Relaxed structures: Hf2Nb7C6

In Hf2Nb7C6, every Nb atom was replaced by Ti, V, Zr or Ta. Each began in the structure of Hf2Nb7C6, and the atoms and the lattice relaxed within its symmetry.

Hf2Nb7C6 (P1), relaxed in r2SCAN:
15
Lattice="0.0021 -5.5239 0.0001 -4.7832 2.7637 -0.0017 1.5918 -0.9211 -7.5632" pbc="T T T"
C -1.587 -4.599 -6.221
C -3.185 -1.861 -6.221
C -0.016 -1.825 -6.221
Nb -1.594 -2.762 -5.06
Hf -3.191 0 -4.977
Nb -0.003 0 -5.05
Nb -3.188 -3.663 -2.518
Nb -0.015 -3.69 -2.508
Nb -1.578 -0.928 -2.518
C -3.191 -1.833 -1.355
C 0.008 -1.84 -1.365
C -1.599 0.913 -1.354
Hf -1.587 -2.758 -0.005
Nb -3.191 0.006 -0.009
Nb 0.001 -0.007 -0.006

Hf2Ti7C6 (P1), relaxed in PBEsol:
15
Lattice="-0.0016 -5.3744 -0.0011 -4.6555 2.6858 -0.001 1.5493 -0.8969 -7.469" pbc="T T T"
C -3.082 -1.838 -6.162
C -0.029 -1.75 -6.16
C -1.559 0.891 -6.16
Ti -1.559 -2.69 -5.086
Ti -0.007 -0.003 -5.083
Hf -3.111 -0.005 -4.953
Ti -3.104 -3.567 -2.397
Ti -0.011 -3.592 -2.393
Ti -1.537 -0.9 -2.395
C -3.129 -1.772 -1.34
C 0.031 -1.777 -1.336
C -1.553 0.864 -1.338
Hf -1.55 -2.686 -0.011
Ti -3.104 0 -0.007
Ti 0.001 -0.001 -0.007

Hf2V7C6 (P1), relaxed in PBEsol:
15
Lattice="0.0004 -5.1835 0.001 -4.4879 2.5921 -0.0017 1.494 -0.8626 -7.0254" pbc="T T T"
C -2.959 -1.803 -5.756
C -0.046 -1.656 -5.757
C -1.505 0.862 -5.757
V -1.5 -2.596 -4.721
V -0.011 0.001 -4.708
Hf -3.005 -0.007 -4.506
V -0.037 -3.481 -2.31
V -2.988 -3.402 -2.324
V -1.447 -0.881 -2.325
C -3.027 -1.686 -1.314
C 0.06 -1.71 -1.319
C -1.51 0.81 -1.313
Hf -1.484 -2.585 -0.016
V -2.993 0.009 -0.024
V -4.484 2.584 -0.007

Hf2Zr7C6 (P1), relaxed in PBEsol:
15
Lattice="0.0005 -5.7149 -0.0009 -4.9497 2.8579 0.0019 1.6524 -0.9539 -8.0086" pbc="T T T"
C -1.644 -4.763 -6.617
C -3.307 -1.891 -6.617
C 0.011 -1.923 -6.618
Hf -3.294 0 -5.454
Zr -1.649 -2.857 -5.433
Zr 0.003 -0.005 -5.434
Zr 0.006 -3.809 -2.574
Zr -1.653 -0.947 -2.573
Zr -3.304 1.9 -2.571
C -1.65 -4.75 -1.384
C -3.29 -1.911 -1.383
C -0.011 -1.91 -1.385
Zr 0 -5.713 -0.001
Hf -1.651 -2.858 0
Zr -3.298 -0.001 0.001

Hf2Ta7C6 (P1), relaxed in PBEsol:
15
Lattice="0.0009 -5.4608 0.0005 -4.7279 2.7311 -0.0018 1.5735 -0.9097 -7.4859" pbc="T T T"
C -1.575 -4.55 -6.161
C -3.14 -1.848 -6.162
C -0.02 -1.792 -6.162
Ta 0 -5.456 -4.976
Ta -1.572 -2.734 -4.984
Hf -3.157 -0.003 -4.92
Ta -3.148 -3.616 -2.51
Ta -0.022 -3.647 -2.502
Ta -1.561 -0.923 -2.511
C -3.163 -1.809 -1.336
C 0.015 -1.814 -1.344
C -1.58 0.893 -1.335
Hf -1.569 -2.727 -0.005
Ta -3.156 0.005 -0.009
Ta 0.001 -0.007 -0.006

Hf2V7C6 (P1), held on the lattice of Hf2Nb7C6, relaxed in r2SCAN:
15
Lattice="0.0021 -5.5237 -0.0001 -4.7833 2.7637 -0.0016 1.5919 -0.9213 -7.5633" pbc="T T T"
V -3.192 1.82 -7.554
C -1.587 -4.594 -6.231
C -3.17 -1.918 -6.233
C -0.046 -1.785 -6.237
V -1.612 -2.757 -5.305
V -0.015 -0.023 -5.286
Hf -3.186 -0.007 -4.969
V 0.026 -3.698 -2.305
V -1.58 -0.883 -2.323
V -3.216 1.842 -2.325
C -3.205 -1.807 -1.387
C 0.048 -1.829 -1.372
C -1.609 0.888 -1.381
Hf -1.577 -2.752 -0.025
V -3.19 0.02 -0.025

Hf2V7C6 (P1), held on the lattice of Hf2Nb7C6, relaxed in PBEsol:
15
Lattice="0.002 -5.4857 0.0009 -4.7494 2.7445 -0.0026 1.5797 -0.9135 -7.5029" pbc="T T T"
V -3.167 1.811 -7.504
C -1.585 -4.567 -6.19
C -3.141 -1.901 -6.193
C -0.044 -1.766 -6.195
V -1.599 -2.74 -5.261
V -0.014 -0.015 -5.246
Hf -3.169 -0.005 -4.93
V 0.017 -3.67 -2.286
V -1.568 -0.888 -2.302
V -3.184 1.834 -2.305
C -3.191 -1.794 -1.364
C 0.051 -1.811 -1.352
C -1.594 0.875 -1.361
Hf -1.566 -2.733 -0.024
V -3.17 0.018 -0.023
